Crystal record: AgCu5Cl6 (P3m1)

The starting structure is that of CuCl (P6_3mc), with 1/6 of the Cu replaced by Ag in one ordered arrangement.

LDA: plane-wave DFT (VASP), gave the structure
PET-OMat-S+D3(BJ): machine-learned potential, relaxed for itself

Computing times, on virtual CPUs of a shared server
Method | k-points | One run
LDA (VASP) | 9×9×2 | 4.2 min on 2 CPUs
PET-OMat-S+D3(BJ) | n/a | under 1 s on 1 CPU
One run is the wall time to compute the 12-atom cell from scratch, at fixed geometry with those k-points, plus any analysis of its bands, orbitals and charges, which differs between methods.

The crystal is trigonal (P3m1). Its primitive cell in extended XYZ format, in Å:
12
Lattice="1.8372 3.1822 0 1.8372 -3.1822 0 0 0 -19.0343" pbc="T T T"
Cl 1.837 1.061 -3.04
Cl 1.837 -1.061 -19.025
Cl 1.837 1.061 -9.9
Cl 1.837 -1.061 -6.088
Cl 1.837 1.061 -15.976
Cl 1.837 -1.061 -12.927
Cu 1.837 1.061 -5.276
Cu 1.837 -1.061 -2.23
Cu 1.837 1.061 -12.12
Cu 1.837 1.061 -18.214
Cu 1.837 -1.061 -15.163
Ag 1.837 -1.061 -8.523

Cu has 4 Cl at 2.22 to 2.27 Å; Ag has 4 Cl at 2.43 to 2.53 Å.

Property | Method and value
Band gap (eV) | LDA gives 0.37
Formation energy (eV/atom) | LDA gives −0.528, PET-OMat-S+D3(BJ) gives −0.505
Volume per atom (Å³) | LDA gives 18.55, PET-OMat-S+D3(BJ) gives 19.69
Bulk modulus (GPa) | LDA gives 67
Harmonic-mean electron mass (m_e) | LDA gives 0.203
Harmonic-mean hole mass (m_e) | LDA gives 0.87
Shear modulus (GPa) | LDA gives 10

In LDA the gap is direct; the valence edge is mainly Cu d and Cl p. The tight-binding model GFN1-xTB disagrees on the harmonic-mean hole mass, giving 2.64 m_e. Local-orbital LDA in the program SIESTA disagrees on the band gap, giving 0.69 eV.

At 0 K, PET-OMat-S+D3(BJ) finds a vibration that is very soft or unstable.